Relaxed structures: Na3TaSb2O9

In Na3TaSb2O9, every Na atom was replaced by K or Ag. Each began in the structure of Na3TaSb2O9, and the atoms and the lattice relaxed within its symmetry.

Na3TaSb2O9 (P-3m1), unstable to distortion according to a learned potential, relaxed in LDA (Quantum ESPRESSO):
{"group": "P-3m1", "cell": {"a": 5.499, "c": 6.734}, "sites": [["Na", "1b", 0, 0, 0.5], ["Na", "2d", "1/3", "2/3", 0.1698], ["O", "3f", 0, 0.5, 0.5], ["O", "6i", 0.1665, 0.333, 0.8338], ["Sb", "2d", "1/3", "2/3", 0.6671], ["Ta", "1a", 0, 0, 0]]}

Ag3TaSb2O9 (P-3m1), held on the lattice of Na3TaSb2O9, relaxed in LDA (Quantum ESPRESSO):
{"group": "P-3m1", "cell": {"a": 5.499, "c": 6.734}, "sites": [["Ag", "1b", 0, 0, 0.5], ["Ag", "2d", "1/3", "2/3", 0.1681], ["O", "3f", 0, 0.5, 0.5], ["O", "6i", 0.1667, 0.3334, 0.8337], ["Sb", "2d", "1/3", "2/3", 0.6672], ["Ta", "1a", 0, 0, 0]]}
